La2NdYPd4 (Cm)

La2NdYPd4 was derived from LaYPd2 (Amm2) by replacing 50% of the Y by Nd in an ordered pattern.

PBEsol: plane-wave DFT (VASP), gave the structure
HSE06: hybrid DFT (VASP), at the PBEsol geometry

Computing times, on virtual CPUs of a shared AMD EPYC server
Method | k-points | One run
PBEsol (VASP) | 7×6×6 | 5.1 min on 16 CPUs
HSE06 (VASP) | 6×6×6 | 2.6 h on 16 CPUs
One run is the wall time to compute the 8-atom cell from scratch, at fixed geometry with those k-points, plus any analysis of its bands, orbitals and charges, which differs between methods. HSE06 (VASP) takes its exact exchange from every second k-point along each axis.

PBEsol: Without U the 4f levels lie too near the Fermi level. HSE06: An open 4f shell can settle in one of several states. HSE06 tends to make a metal's bands too wide and its moments too large, so a GGA is often nearer to measurement. The density of states is a broadened average over interpolated bands, and can be 20% or more from the value at the Fermi level itself. The spins were started parallel, and another order may lie lower.

The crystal is monoclinic (Cm). Its primitive cell in JSON:
{"lattice_angstrom": [[0.0, -1.9201, -5.375], [-4.5426, 3.8372, 0.001], [4.5426, 3.8372, 0.001]], "species": ["Nd", "Y", "Pd", "Pd", "Pd", "Pd", "La", "La"], "fractional": [[0.5492, 0.3885, 0.8885], [0.5458, 0.8859, 0.3859], [0.451, 0.8647, 0.8611], [0.451, 0.3611, 0.3647], [0.1149, 0.535, 0.035], [0.1015, 0.0186, 0.5186], [0.0007, 0.0029, 0.9969], [0.0007, 0.4969, 0.5029]]}

At 0 K, the machine-learned potential PET-OMat-S finds no imaginary vibration in a supercell of 64 atoms.

Property | Method and value
Formation energy (eV/atom) | PBEsol gives −0.780
Spin moment per atom (μB) | PBEsol gives 0.45, HSE06 gives 0.41
Volume per atom (Å³) | PBEsol gives 23.42
Density of states within 0.4 eV of E_F (states/eV per atom) | PBEsol gives 1.35, HSE06 gives 0.56

It has no band gap in PBEsol, and the states at the Fermi level are mainly Nd f. It has none in HSE06 either. rVV10+U in our DFT code disagrees on the volume per atom, giving 25.14 Å³. PBEsol in our DFT code has no result, as it didn't converge within the allowed steps. r2SCAN in our DFT code has no result, as its electronic state failed the program's own checks.